Crystal record: Cd5BeS5Se (Cm)

This crystal was derived from Cd5ZnS5Se (Cm; itself made from CdS by substitution) by replacing Zn by Be.

Method
VASP relaxed the cell in r2SCAN, with PBE PAW potentials (Be, S, Se, Cd), a 450 eV cutoff, Gaussian smearing of 0.02 eV. That geometry also served for the hybrid HSE06@PBE (GPAW). A copy was also relaxed with PBEsol (VASP).

Computing times, on virtual CPUs of a shared Intel Xeon server
Method | k-points | One run
r2SCAN (VASP) | 7×7×3 | not given
PBEsol (VASP) | 7×7×3 | not given
GLLB-SC (GPAW) | 7×7×3 | 2.9 min on 6 CPUs
HSE06@PBE (GPAW) | 4×4×2 | 8.7 min on 6 CPUs
One run is the wall time to compute the 12-atom cell from scratch, at fixed geometry with those k-points, plus any analysis of its bands, orbitals and charges, which differs between methods.

The formation energy's elemental references include the S8 molecule.

Structure
data_Cd5BeS5Se
_symmetry_space_group_name_H-M 'Cm'
_symmetry_Int_Tables_number 8
_cell_length_a 15.115
_cell_length_b 4.028
_cell_length_c 9.751
_cell_angle_alpha 90
_cell_angle_beta 105.18
_cell_angle_gamma 90
loop_
_atom_site_label
_atom_site_fract_x
_atom_site_fract_y
_atom_site_fract_z
S1 0.0022 0 0.3317
S2 0.9308 0 0.7303
S3 0.6527 0 0.6935
S4 0.5954 0 0.1059
S5 0.318 0 0.0082
Be1 0.1069 0 0.2241
Se1 0.2497 0 0.3754
Cd1 0.3954 0 0.2689
Cd2 0.0562 0 0.6012
Cd3 0.773 0 0.5567
Cd4 0.7144 0 0.9635
Cd5 0.4513 0 0.8946

Properties
Property | Method and value
Band gap (eV) | r2SCAN gives 1.69, HSE06@PBE gives 2.08, PBEsol gives 1.17
Formation energy (eV/atom) | r2SCAN gives −0.799, PBEsol gives −0.631
Volume per atom (Å³) | r2SCAN gives 23.87, PBEsol gives 23.27
Harmonic-mean electron mass (m_e) | r2SCAN gives 0.176, PBEsol gives 0.143

In r2SCAN the gap is direct; the valence edge is mainly S p and Se p; the conduction edge is mainly Cd s and S s.

Stability
At 0 K, the machine-learned potential PET-OMat-S+D3(BJ) finds no imaginary vibration in a supercell of 24 atoms.